Crystal record: TaTiSi2 (Cmmm)

This crystal was modelled from HfTiSi2 (Pmm2; itself made from TiSi by substitution) by replacing Hf by Ta.

How was it computed?
Quantum ESPRESSO relaxed the cell in PBE, with SPMS 1.0 norm-conserving PBE pseudopotentials, cutoffs of 70 Ry for the orbitals and 280 Ry for the density, and Gaussian smearing of 0.1 eV. That geometry also served for LAK (VASP). A copy was also relaxed with the machine-learned potential PET-OMAD-S.

Computing times, on virtual CPUs of a shared server
Method | k-points | One run
PBE (Quantum ESPRESSO) | 13×13×5 | 2 min on 2 CPUs
LAK (VASP) | 13×13×5 | not given
PET-OMAD-S | n/a | under 1 s on 1 CPU
One run is the wall time to compute the 4-atom cell from scratch, at fixed geometry with those k-points, plus any analysis of its bands, orbitals and charges, which differs between methods.

The density of states is a broadened average over interpolated bands, and can be 20% or more from the value at the Fermi level itself. The Fermi velocity is from interpolated bands, which at times puts it 10 to 20% too low.

What does the calculation predict?
Property | Method and value
Formation energy (eV/atom) | PBE gives −0.375, PET-OMAD-S gives −0.446
Volume per atom (Å³) | PBE gives 15.35, PET-OMAD-S gives 14.98
Density of states at E_F (states/eV per atom) | PBE gives 0.54, LAK gives 0.48
Mean Fermi velocity (10⁵ m/s) | PBE gives 4.4, LAK gives 5.0

It has no band gap in PBE, and the states at the Fermi level are mainly Ti d and Ta d.

What is known of its stability?
At 0 K, PET-OMAD-S finds it unstable, with imaginary vibration at the zone centre (down to 56i cm⁻¹).

Where are the atoms?
The crystal is orthorhombic, Cmmm (No. 65), with a = 3.572 Å, b = 4.561 Å, c = 7.536 Å. Its sites are Si 4l (0, 1/2, 0.256); Ti 2d (0, 0, 1/2); Ta 2a (0, 0, 0).